Relaxed structures from a DFT study of interstitial Ni in Ga2O3 (R-3c)

They can include metastable forms and reference structures, such as a clean host or a free molecule. Learned potentials proposed many of the starting structures, and made any amorphous part.

A periodic cell (Ga32NiO48), relaxed in HSE06:
81
Lattice="-4.9855 -8.6352 0 -9.971 0 0 -4.9855 -2.8784 -8.9624" pbc="T T T"
Ga -14.945 -8.631 -8.672
Ga -12.428 -4.318 -8.68
Ga -9.968 -8.628 -8.58
Ga -7.462 -4.307 -8.649
O -14.174 -7.068 -7.862
O -6.503 -5.796 -7.903
O -14.156 -4.437 -7.937
O -6.722 -2.716 -7.858
O -13.976 -10.056 -7.844
O -8.963 -10.055 -7.803
O -16.676 -8.76 -7.836
O -11.704 -8.748 -7.814
O -9.213 -7.066 -7.84
O -11.476 -5.759 -7.835
O -9.198 -4.427 -7.824
O -11.712 -2.741 -7.829
Ga -4.942 -2.872 -7.077
Ga -12.461 -7.193 -7.002
Ga -7.485 -7.201 -7.024
Ga -9.981 -2.853 -7.039
Ga -14.923 -5.798 -6.576
Ga -17.452 -10.066 -6.385
Ga -12.442 -10.047 -6.435
Ga -10.033 -5.757 -6.441
O -5.693 -4.165 -5.941
O -15.725 -10.19 -5.588
O -10.732 -10.192 -5.572
O -13.227 -8.501 -5.59
O -8.249 -8.511 -5.58
O -15.948 -7.226 -5.63
O -10.972 -7.198 -5.597
O -13.22 -5.881 -5.617
O -8.334 -5.947 -5.63
O -10.739 -4.175 -5.596
O -13.442 -2.859 -5.564
O -8.514 -2.8 -5.634
Ga -7.753 -4.291 -4.918
Ga -14.955 -8.624 -4.776
Ga -9.986 -8.614 -4.765
Ga -12.482 -4.311 -4.774
Ni -5.832 -5.04 -4.406
Ga -12.463 -7.18 -4.172
Ga -7.492 -7.221 -4.167
Ga -10.024 -2.828 -4.165
Ga -5.009 -2.802 -4.132
O -6.487 -8.64 -3.353
O -9.22 -7.306 -3.354
O -11.694 -5.616 -3.363
O -9.004 -4.295 -3.383
O -9.221 -1.291 -3.353
O -11.474 -8.602 -3.344
O -14.176 -7.32 -3.329
O -3.952 -4.299 -3.317
O -11.707 -2.978 -3.337
O -6.715 -2.91 -3.262
O -4.223 -1.273 -3.33
O -6.711 -5.856 -3.035
Ga -9.963 -5.744 -2.535
Ga -7.482 -1.388 -2.519
Ga -2.492 -1.419 -2.519
Ga -4.89 -5.812 -2.339
Ga -7.437 -4.297 -1.96
Ga -14.945 -8.641 -1.933
Ga -9.961 -8.616 -1.922
Ga -12.438 -4.29 -1.932
O -13.197 -8.744 -1.124
O -8.221 -8.744 -1.118
O -10.719 -7.058 -1.109
O -13.388 -5.738 -1.071
O -8.458 -5.733 -1.097
O -10.706 -4.439 -1.142
O -5.715 -4.446 -1.074
O -8.22 -2.754 -1.13
O -3.239 -2.731 -1.109
O -10.947 -1.429 -1.125
O -5.935 -1.408 -1.066
O -5.669 -7.11 -1
Ga -9.948 -2.865 -0.364
Ga -12.435 -7.194 -0.268
Ga -7.468 -7.181 -0.304
Ga -4.961 -2.87 -0.294

A periodic cell (Ga32NiO48, charge +4), relaxed in DD-RSH-CAM:
81
Lattice="-4.9855 -8.6352 0 -9.971 0 0 -4.9855 -2.8784 -8.9624" pbc="T T T"
Ga -9.982 -8.66 -8.68
Ga -12.496 -4.307 -8.679
Ga -7.472 -4.306 -8.679
Ga -14.967 -8.632 -8.459
O -9.161 -7.076 -7.932
O -11.536 -5.809 -7.932
O -9.251 -4.381 -7.929
O -8.986 -10.076 -7.845
O -13.94 -10.04 -7.803
O -16.699 -8.82 -7.801
O -11.679 -8.715 -7.781
O -14.262 -7.04 -7.8
O -6.568 -5.747 -7.783
O -14.219 -4.459 -7.845
O -11.698 -2.804 -7.785
O -6.742 -2.735 -7.844
Ga -7.465 -7.264 -7.058
Ga -12.545 -7.183 -7.054
Ga -9.936 -2.819 -7.058
Ga -4.997 -2.879 -7.043
Ga -9.981 -5.755 -6.868
Ga -17.466 -10.094 -6.417
Ga -12.455 -10.071 -6.417
Ga -14.98 -5.745 -6.417
O -15.718 -10.251 -5.594
O -10.737 -10.222 -5.598
O -13.198 -8.484 -5.594
O -8.233 -8.474 -5.587
O -15.99 -7.181 -5.593
O -13.207 -5.918 -5.585
O -5.74 -4.185 -5.598
O -13.468 -2.871 -5.597
O -8.507 -2.884 -5.584
O -10.739 -7.06 -5.513
O -8.475 -5.761 -5.512
O -10.734 -4.453 -5.512
Ga -9.952 -8.716 -4.786
Ga -14.967 -8.637 -4.764
Ga -12.56 -4.306 -4.784
Ga -7.436 -4.251 -4.786
Ni -9.981 -5.757 -4.479
Ga -12.531 -7.266 -4.171
Ga -7.406 -7.21 -4.171
Ga -4.997 -2.879 -4.193
Ga -10.014 -2.8 -4.171
O -11.458 -8.632 -3.373
O -6.496 -8.644 -3.36
O -14.226 -7.331 -3.358
O -9.233 -7.063 -3.445
O -11.49 -5.756 -3.446
O -6.757 -5.598 -3.371
O -9.227 -4.455 -3.443
O -3.975 -4.336 -3.363
O -11.732 -3.043 -3.369
O -6.767 -3.033 -3.362
O -9.228 -1.295 -3.359
O -4.247 -1.265 -3.362
Ga -4.984 -5.771 -2.539
Ga -7.51 -1.445 -2.54
Ga -2.498 -1.422 -2.539
Ga -9.983 -5.761 -2.088
Ga -10.028 -8.698 -1.898
Ga -14.968 -8.638 -1.913
Ga -12.5 -4.252 -1.898
Ga -7.42 -4.333 -1.901
O -8.266 -8.712 -1.173
O -13.396 -5.769 -1.173
O -5.703 -4.475 -1.155
O -8.286 -2.801 -1.176
O -3.265 -2.696 -1.155
O -6.026 -1.476 -1.154
O -13.223 -8.782 -1.112
O -5.746 -7.058 -1.112
O -10.98 -1.441 -1.111
O -10.715 -7.136 -1.029
O -8.428 -5.708 -1.025
O -10.804 -4.441 -1.024
Ga -4.997 -2.883 -0.497
Ga -12.493 -7.211 -0.276
Ga -7.469 -7.209 -0.276
Ga -9.982 -2.857 -0.277

A periodic cell (Ga32NiO48, charge +3, net moment 1 μB), relaxed in DD-RSH-CAM:
81
Lattice="-4.9855 -8.6352 0 -9.971 0 0 -4.9855 -2.8784 -8.9624" pbc="T T T"
Ga -9.97 -8.66 -8.686
Ga -12.472 -4.312 -8.682
Ga -7.455 -4.311 -8.693
Ga -14.954 -8.62 -8.462
O -9.155 -7.073 -7.945
O -11.5 -5.8 -7.923
O -9.23 -4.384 -7.937
O -8.977 -10.079 -7.84
O -13.936 -10.044 -7.803
O -16.692 -8.795 -7.794
O -11.672 -8.727 -7.794
O -14.212 -7.042 -7.795
O -6.515 -5.746 -7.822
O -14.192 -4.455 -7.847
O -11.684 -2.795 -7.793
O -6.729 -2.739 -7.848
Ga -12.489 -7.182 -7.017
Ga -7.458 -7.215 -7.03
Ga -4.981 -2.883 -7.041
Ga -9.928 -2.831 -7.049
Ga -9.935 -5.757 -6.847
Ga -17.451 -10.088 -6.413
Ga -12.445 -10.07 -6.418
Ga -14.948 -5.751 -6.421
O -15.699 -10.251 -5.596
O -10.726 -10.222 -5.601
O -13.182 -8.488 -5.58
O -8.227 -8.487 -5.586
O -15.946 -7.193 -5.598
O -13.195 -5.909 -5.576
O -8.312 -5.816 -5.63
O -5.713 -4.185 -5.613
O -13.448 -2.873 -5.593
O -8.486 -2.889 -5.597
O -10.782 -7.092 -5.539
O -10.712 -4.423 -5.518
Ga -9.954 -8.702 -4.792
Ga -14.949 -8.64 -4.765
Ga -12.534 -4.308 -4.762
Ga -7.421 -4.284 -4.825
Ni -9.97 -5.758 -4.481
Ga -7.406 -7.208 -4.199
Ga -4.991 -2.877 -4.196
Ga -9.986 -2.814 -4.169
Ga -12.519 -7.232 -4.136
O -11.454 -8.627 -3.365
O -6.492 -8.644 -3.369
O -9.229 -7.094 -3.444
O -6.745 -5.607 -3.385
O -9.158 -4.424 -3.422
O -3.995 -4.323 -3.363
O -11.713 -3.029 -3.375
O -6.758 -3.029 -3.381
O -9.214 -1.294 -3.36
O -4.241 -1.265 -3.365
O -14.227 -7.332 -3.348
O -11.628 -5.7 -3.331
Ga -4.992 -5.766 -2.54
Ga -7.495 -1.447 -2.543
Ga -2.489 -1.429 -2.549
Ga -10.005 -5.759 -2.114
Ga -10.012 -8.685 -1.912
Ga -14.959 -8.633 -1.921
Ga -12.483 -4.302 -1.932
Ga -7.451 -4.334 -1.944
O -8.256 -8.722 -1.169
O -5.728 -4.474 -1.167
O -8.268 -2.79 -1.167
O -3.248 -2.721 -1.168
O -6.005 -1.472 -1.158
O -13.211 -8.777 -1.114
O -5.749 -7.061 -1.114
O -13.426 -5.77 -1.139
O -10.964 -1.438 -1.121
O -10.71 -7.132 -1.025
O -8.44 -5.716 -1.038
O -10.785 -4.443 -1.016
Ga -4.986 -2.897 -0.499
Ga -12.485 -7.205 -0.268
Ga -7.469 -7.204 -0.28
Ga -9.97 -2.856 -0.275

A periodic cell (Ga32NiO48, charge +2, net moment 2 μB), relaxed in DD-RSH-CAM:
81
Lattice="-4.9855 -8.6352 0 -9.971 0 0 -4.9855 -2.8784 -8.9624" pbc="T T T"
Ga -9.975 -8.652 -8.69
Ga -12.475 -4.306 -8.691
Ga -7.461 -4.314 -8.69
Ga -14.955 -8.635 -8.473
O -9.17 -7.068 -7.933
O -11.507 -5.795 -7.934
O -9.233 -4.406 -7.931
O -13.957 -10.075 -7.795
O -8.987 -10.07 -7.843
O -16.7 -8.779 -7.794
O -11.689 -8.752 -7.819
O -14.209 -7.051 -7.794
O -6.515 -5.749 -7.821
O -14.195 -4.451 -7.842
O -11.705 -2.769 -7.82
O -6.728 -2.749 -7.842
Ga -12.471 -7.199 -7.01
Ga -7.471 -7.202 -7.01
Ga -9.968 -2.87 -7.009
Ga -4.984 -2.879 -7.034
Ga -9.97 -5.757 -6.815
Ga -17.454 -10.075 -6.417
Ga -12.461 -10.082 -6.416
Ga -14.952 -5.754 -6.417
O -15.709 -10.225 -5.589
O -10.734 -10.226 -5.605
O -13.206 -8.499 -5.589
O -8.236 -8.489 -5.586
O -15.953 -7.191 -5.588
O -10.866 -7.161 -5.612
O -13.2 -5.899 -5.586
O -8.307 -5.835 -5.613
O -10.738 -4.285 -5.613
O -5.721 -4.19 -5.605
O -13.455 -2.864 -5.604
O -8.475 -2.892 -5.584
Ga -9.971 -8.691 -4.797
Ga -14.956 -8.637 -4.766
Ga -12.509 -4.293 -4.796
Ga -7.43 -4.292 -4.796
Ni -9.97 -5.758 -4.481
Ga -12.51 -7.224 -4.165
Ga -7.431 -7.223 -4.166
Ga -4.984 -2.879 -4.195
Ga -9.97 -2.825 -4.164
O -6.485 -8.652 -3.358
O -11.465 -8.625 -3.377
O -14.219 -7.326 -3.356
O -6.74 -5.617 -3.375
O -3.987 -4.326 -3.373
O -11.704 -3.028 -3.375
O -6.734 -3.017 -3.372
O -9.206 -1.29 -3.356
O -4.231 -1.291 -3.372
O -9.203 -7.232 -3.348
O -11.633 -5.682 -3.349
O -9.074 -4.355 -3.349
Ga -4.988 -5.762 -2.545
Ga -7.479 -1.435 -2.545
Ga -2.486 -1.441 -2.545
Ga -9.97 -5.759 -2.146
Ga -9.972 -8.646 -1.952
Ga -12.469 -4.314 -1.951
Ga -7.47 -4.317 -1.952
Ga -14.956 -8.637 -1.927
O -5.732 -4.465 -1.167
O -3.24 -2.737 -1.168
O -5.983 -1.442 -1.167
O -13.212 -8.768 -1.119
O -8.235 -8.748 -1.141
O -5.745 -7.065 -1.119
O -13.426 -5.768 -1.141
O -8.252 -2.765 -1.142
O -10.954 -1.446 -1.118
O -10.707 -7.111 -1.03
O -8.434 -5.722 -1.027
O -10.771 -4.448 -1.028
Ga -4.985 -2.881 -0.488
Ga -12.479 -7.202 -0.271
Ga -7.466 -7.21 -0.271
Ga -9.966 -2.864 -0.271

A periodic cell (Ga32NiO48, charge +1, net moment 1 μB), relaxed in DD-RSH-CAM:
81
Lattice="-4.9855 -8.6352 0 -9.971 0 0 -4.9855 -2.8784 -8.9624" pbc="T T T"
Ga -14.967 -8.636 -8.673
Ga -12.451 -4.298 -8.681
Ga -7.482 -4.29 -8.669
Ga -9.962 -8.607 -8.528
O -14.17 -7.051 -7.896
O -6.495 -5.758 -7.886
O -11.465 -5.735 -7.856
O -14.211 -4.392 -7.889
O -13.979 -10.058 -7.83
O -8.982 -10.054 -7.808
O -11.708 -8.752 -7.811
O -16.687 -8.74 -7.823
O -9.202 -7.037 -7.801
O -9.202 -4.428 -7.834
O -11.714 -2.733 -7.838
O -6.724 -2.735 -7.825
Ga -12.433 -7.175 -7.015
Ga -7.468 -7.177 -6.985
Ga -9.975 -2.865 -7.016
Ga -4.993 -2.844 -6.997
Ga -14.904 -5.737 -6.717
Ga -17.452 -10.058 -6.413
Ga -12.477 -10.057 -6.41
Ga -9.958 -5.74 -6.413
O -13.134 -5.851 -5.683
O -15.725 -10.199 -5.593
O -10.732 -10.193 -5.592
O -13.226 -8.482 -5.592
O -8.237 -8.494 -5.576
O -15.93 -7.194 -5.6
O -10.932 -7.19 -5.594
O -8.225 -5.873 -5.574
O -10.71 -4.168 -5.608
O -5.784 -4.182 -5.591
O -13.459 -2.87 -5.595
O -8.476 -2.845 -5.589
Ga -14.958 -8.653 -4.777
Ga -9.975 -8.626 -4.76
Ga -12.431 -4.283 -4.796
Ga -7.533 -4.277 -4.754
Ni -5.028 -5.739 -4.495
Ga -12.433 -7.192 -4.194
Ga -9.989 -2.854 -4.187
Ga -5.003 -2.829 -4.172
Ga -7.531 -7.199 -4.148
O -11.486 -8.629 -3.36
O -14.185 -7.276 -3.361
O -11.728 -5.603 -3.368
O -9.022 -4.288 -3.355
O -4.041 -4.304 -3.354
O -11.726 -2.989 -3.366
O -6.734 -2.996 -3.353
O -9.229 -1.281 -3.357
O -4.237 -1.283 -3.352
O -6.5 -8.611 -3.347
O -9.248 -7.312 -3.337
O -6.814 -5.634 -3.256
Ga -9.992 -5.74 -2.532
Ga -7.481 -1.419 -2.539
Ga -2.509 -1.42 -2.53
Ga -5.022 -5.742 -2.242
Ga -12.476 -4.301 -1.96
Ga -14.967 -8.632 -1.948
Ga -9.982 -8.614 -1.931
Ga -7.51 -4.306 -1.93
O -13.231 -8.741 -1.127
O -8.24 -8.748 -1.111
O -10.749 -7.051 -1.112
O -5.737 -7.084 -1.058
O -13.449 -5.721 -1.062
O -8.484 -5.745 -1.092
O -10.745 -4.443 -1.144
O -5.774 -4.431 -1.051
O -8.244 -2.728 -1.137
O -3.265 -2.741 -1.126
O -10.972 -1.426 -1.138
O -5.975 -1.42 -1.117
Ga -9.99 -2.871 -0.423
Ga -12.468 -7.19 -0.275
Ga -7.497 -7.182 -0.27
Ga -4.984 -2.845 -0.273

A periodic cell (Ga32NiO48), relaxed in DD-RSH-CAM:
81
Lattice="-4.9855 -8.6352 0 -9.971 0 0 -4.9855 -2.8784 -8.9624" pbc="T T T"
Ga -14.946 -8.631 -8.681
Ga -12.415 -4.315 -8.696
Ga -7.464 -4.307 -8.652
Ga -9.972 -8.637 -8.584
O -14.141 -4.435 -7.971
O -13.971 -10.056 -7.854
O -14.168 -7.075 -7.867
O -9.213 -7.078 -7.86
O -6.497 -5.779 -7.886
O -8.958 -10.057 -7.803
O -16.68 -8.75 -7.833
O -11.706 -8.769 -7.806
O -11.477 -5.772 -7.838
O -9.197 -4.434 -7.823
O -11.703 -2.733 -7.836
O -6.715 -2.737 -7.827
Ga -4.923 -2.885 -7.065
Ga -12.459 -7.213 -6.995
Ga -7.494 -7.187 -7.013
Ga -9.98 -2.852 -7.038
Ga -14.886 -5.808 -6.602
Ga -10.071 -5.772 -6.467
Ga -17.443 -10.054 -6.392
Ga -12.436 -10.063 -6.432
O -5.478 -4.194 -5.88
O -8.401 -5.993 -5.651
O -15.725 -10.176 -5.582
O -10.729 -10.204 -5.559
O -13.228 -8.513 -5.592
O -8.246 -8.513 -5.576
O -15.945 -7.205 -5.621
O -10.982 -7.221 -5.603
O -13.196 -5.9 -5.624
O -10.74 -4.175 -5.598
O -13.401 -2.828 -5.558
O -8.546 -2.795 -5.64
Ga -7.887 -4.34 -4.931
Ga -14.956 -8.614 -4.771
Ga -9.984 -8.614 -4.756
Ga -12.49 -4.313 -4.785
Ni -5.935 -5.029 -4.433
Ga -12.462 -7.182 -4.182
Ga -7.503 -7.239 -4.162
Ga -10.059 -2.802 -4.168
Ga -5.004 -2.785 -4.135
O -6.487 -8.639 -3.353
O -11.706 -5.607 -3.367
O -9.039 -4.276 -3.377
O -9.226 -1.284 -3.353
O -11.469 -8.593 -3.343
O -14.177 -7.316 -3.334
O -9.221 -7.295 -3.347
O -3.994 -4.31 -3.341
O -11.73 -2.977 -3.333
O -4.217 -1.256 -3.32
O -6.656 -2.888 -3.188
O -6.693 -5.855 -3.041
Ga -9.974 -5.734 -2.524
Ga -7.477 -1.379 -2.513
Ga -2.492 -1.411 -2.505
Ga -4.889 -5.814 -2.333
Ga -12.444 -4.289 -1.953
Ga -7.424 -4.283 -1.97
Ga -14.94 -8.641 -1.943
Ga -9.96 -8.614 -1.923
O -13.188 -8.738 -1.137
O -8.215 -8.741 -1.111
O -10.713 -7.047 -1.111
O -13.385 -5.744 -1.087
O -8.454 -5.722 -1.104
O -5.713 -4.454 -1.062
O -10.712 -4.432 -1.138
O -8.217 -2.749 -1.136
O -3.237 -2.735 -1.112
O -10.951 -1.427 -1.132
O -5.668 -7.117 -0.993
O -5.926 -1.396 -1.043
Ga -9.942 -2.856 -0.374
Ga -12.428 -7.19 -0.26
Ga -7.469 -7.177 -0.292
Ga -4.957 -2.876 -0.295
